Relaxed structures: TiNbSi2As2

In TiNbSi2As2, every Si atom was replaced by Ga, Ge or Sn. Each began in the structure of TiNbSi2As2, and the atoms and the lattice relaxed within its symmetry.

TiNbSi2As2 (P4mm), relaxed in BEEF-vdW (VASP):
{"group": "P4mm", "cell": {"a": 3.493, "c": 7.913}, "sites": [["As", "1a", 0, 0, 0.3487], ["As", "1b", 0.5, 0.5, 0.1233], ["Nb", "1b", 0.5, 0.5, 0.487], ["Si", "2c", 0, 0.5, 0.7454], ["Ti", "1a", 0, 0, 0.9993]]}

TiNbSi2As2 (P4mm), relaxed in LDA (GPAW):
{"group": "P4mm", "cell": {"a": 3.435, "c": 7.768}, "sites": [["As", "1a", 0, 0, 0.3479], ["As", "1b", 0.5, 0.5, 0.124], ["Nb", "1b", 0.5, 0.5, 0.4852], ["Si", "2c", 0, 0.5, 0.7456], ["Ti", "1a", 0, 0, 0.0009]]}

TiNbSi2As2 (P4mm), relaxed in TPSS (VASP):
{"group": "P4mm", "cell": {"a": 3.476, "c": 7.88}, "sites": [["As", "1a", 0, 0, 0.3487], ["As", "1b", 0.5, 0.5, 0.1232], ["Nb", "1b", 0.5, 0.5, 0.4868], ["Si", "2c", 0, 0.5, 0.7454], ["Ti", "1a", 0, 0, 0.9996]]}

TiNbSi2As2 (P4mm), relaxed in HISS (our DFT code):
{"group": "P4mm", "cell": {"a": 3.451, "c": 7.802}, "sites": [["As", "1a", 0, 0, 0.3472], ["As", "1b", 0.5, 0.5, 0.1249], ["Nb", "1b", 0.5, 0.5, 0.485], ["Si", "2c", 0, 0.5, 0.7455], ["Ti", "1a", 0, 0, 0.0011]]}

TiNbGa2As2 (P4mm), relaxed in BEEF-vdW (VASP):
{"group": "P4mm", "cell": {"a": 3.611, "c": 7.974}, "sites": [["As", "1a", 0, 0, 0.3638], ["As", "1b", 0.5, 0.5, 0.1055], ["Ga", "2c", 0, 0.5, 0.7426], ["Nb", "1b", 0.5, 0.5, 0.4716], ["Ti", "1a", 0, 0, 0.023]]}

TiNbGa2As2 (P4mm), relaxed in LDA (GPAW):
{"group": "P4mm", "cell": {"a": 3.528, "c": 7.776}, "sites": [["As", "1a", 0, 0, 0.363], ["As", "1b", 0.5, 0.5, 0.1067], ["Ga", "2c", 0, 0.5, 0.7431], ["Nb", "1b", 0.5, 0.5, 0.471], ["Ti", "1a", 0, 0, 0.0222]]}

TiNbGa2As2 (P4mm), relaxed in TPSS (VASP):
{"group": "P4mm", "cell": {"a": 3.578, "c": 7.911}, "sites": [["As", "1a", 0, 0, 0.3635], ["As", "1b", 0.5, 0.5, 0.1056], ["Ga", "2c", 0, 0.5, 0.743], ["Nb", "1b", 0.5, 0.5, 0.4723], ["Ti", "1a", 0, 0, 0.0217]]}

TiNbGa2As2 (P4mm), relaxed in HISS (our DFT code):
{"group": "P4mm", "cell": {"a": 3.56, "c": 7.873}, "sites": [["As", "1a", 0, 0, 0.3651], ["As", "1b", 0.5, 0.5, 0.0982], ["Ga", "2c", 0, 0.5, 0.7406], ["Nb", "1b", 0.5, 0.5, 0.4752], ["Ti", "1a", 0, 0, 0.0295]]}

TiNbGe2As2 (P4mm), relaxed in PBEsol (our DFT code):
{"group": "P4mm", "cell": {"a": 3.536, "c": 7.865}, "sites": [["As", "1a", 0, 0, 0.3459], ["As", "1b", 0.5, 0.5, 0.1281], ["Ge", "2c", 0, 0.5, 0.745], ["Nb", "1b", 0.5, 0.5, 0.4788], ["Ti", "1a", 0, 0, 0.0064]]}

TiNbGe2As2 (P4mm), relaxed in BEEF-vdW (VASP):
{"group": "P4mm", "cell": {"a": 3.592, "c": 7.968}, "sites": [["As", "1a", 0, 0, 0.3471], ["As", "1b", 0.5, 0.5, 0.1272], ["Ge", "2c", 0, 0.5, 0.7447], ["Nb", "1b", 0.5, 0.5, 0.4789], ["Ti", "1a", 0, 0, 0.0066]]}

TiNbGe2As2 (P4mm), relaxed in LDA (GPAW):
{"group": "P4mm", "cell": {"a": 3.511, "c": 7.801}, "sites": [["As", "1a", 0, 0, 0.3466], ["As", "1b", 0.5, 0.5, 0.1272], ["Ge", "2c", 0, 0.5, 0.7451], ["Nb", "1b", 0.5, 0.5, 0.4789], ["Ti", "1a", 0, 0, 0.0063]]}

TiNbGe2As2 (P4mm), relaxed in TPSS (VASP):
{"group": "P4mm", "cell": {"a": 3.551, "c": 7.892}, "sites": [["As", "1a", 0, 0, 0.3469], ["As", "1b", 0.5, 0.5, 0.127], ["Ge", "2c", 0, 0.5, 0.745], ["Nb", "1b", 0.5, 0.5, 0.4794], ["Ti", "1a", 0, 0, 0.006]]}

TiNbGe2As2 (P4mm), relaxed in HSE06 (our DFT code):
{"group": "P4mm", "cell": {"a": 3.545, "c": 7.892}, "sites": [["As", "1a", 0, 0, 0.3464], ["As", "1b", 0.5, 0.5, 0.128], ["Ge", "2c", 0, 0.5, 0.7444], ["Nb", "1b", 0.5, 0.5, 0.4785], ["Ti", "1a", 0, 0, 0.0076]]}

TiNbGe2As2 (P4mm), relaxed in HISS (our DFT code):
{"group": "P4mm", "cell": {"a": 3.528, "c": 7.866}, "sites": [["As", "1a", 0, 0, 0.3458], ["As", "1b", 0.5, 0.5, 0.1283], ["Ge", "2c", 0, 0.5, 0.7444], ["Nb", "1b", 0.5, 0.5, 0.4781], ["Ti", "1a", 0, 0, 0.0082]]}

TiNbSn2As2 (P4mm), relaxed in LDA (GPAW):
{"group": "P4mm", "cell": {"a": 3.766, "c": 7.977}, "sites": [["As", "1a", 0, 0, 0.3491], ["As", "1b", 0.5, 0.5, 0.1272], ["Nb", "1b", 0.5, 0.5, 0.4631], ["Sn", "2c", 0, 0.5, 0.7436], ["Ti", "1a", 0, 0, 0.0224]]}

TiNbSn2As2 (P4mm), relaxed in TPSS (VASP):
{"group": "P4mm", "cell": {"a": 3.836, "c": 8.099}, "sites": [["As", "1a", 0, 0, 0.3509], ["As", "1b", 0.5, 0.5, 0.1259], ["Nb", "1b", 0.5, 0.5, 0.4632], ["Sn", "2c", 0, 0.5, 0.7431], ["Ti", "1a", 0, 0, 0.0229]]}

TiNbSn2As2 (P4mm), relaxed in HISS (our DFT code):
{"group": "P4mm", "cell": {"a": 3.791, "c": 8.074}, "sites": [["As", "1a", 0, 0, 0.347], ["As", "1b", 0.5, 0.5, 0.13], ["Nb", "1b", 0.5, 0.5, 0.462], ["Sn", "2c", 0, 0.5, 0.7424], ["Ti", "1a", 0, 0, 0.0253]]}

TiNbGa2As2 (P4mm), held on the lattice of TiNbSi2As2, relaxed in BEEF-vdW (VASP):
{"group": "P4mm", "cell": {"a": 3.493, "c": 7.913}, "sites": [["As", "1a", 0, 0, 0.3582], ["As", "1b", 0.5, 0.5, 0.1103], ["Ga", "2c", 0, 0.5, 0.7443], ["Nb", "1b", 0.5, 0.5, 0.472], ["Ti", "1a", 0, 0, 0.0201]]}

TiNbGa2As2 (P4mm), held on the lattice of TiNbSi2As2, relaxed in LDA (GPAW):
{"group": "P4mm", "cell": {"a": 3.435, "c": 7.767}, "sites": [["As", "1a", 0, 0, 0.3584], ["As", "1b", 0.5, 0.5, 0.1106], ["Ga", "2c", 0, 0.5, 0.7443], ["Nb", "1b", 0.5, 0.5, 0.4717], ["Ti", "1a", 0, 0, 0.02]]}

TiNbGa2As2 (P4mm), held on the lattice of TiNbSi2As2, relaxed in TPSS (VASP):
{"group": "P4mm", "cell": {"a": 3.476, "c": 7.88}, "sites": [["As", "1a", 0, 0, 0.3585], ["As", "1b", 0.5, 0.5, 0.1101], ["Ga", "2c", 0, 0.5, 0.7443], ["Nb", "1b", 0.5, 0.5, 0.4728], ["Ti", "1a", 0, 0, 0.0192]]}

TiNbGa2As2 (P4mm), held on the lattice of TiNbSi2As2, relaxed in HISS (our DFT code):
{"group": "P4mm", "cell": {"a": 3.451, "c": 7.802}, "sites": [["As", "1a", 0, 0, 0.3597], ["As", "1b", 0.5, 0.5, 0.1054], ["Ga", "2c", 0, 0.5, 0.743], ["Nb", "1b", 0.5, 0.5, 0.4736], ["Ti", "1a", 0, 0, 0.0244]]}
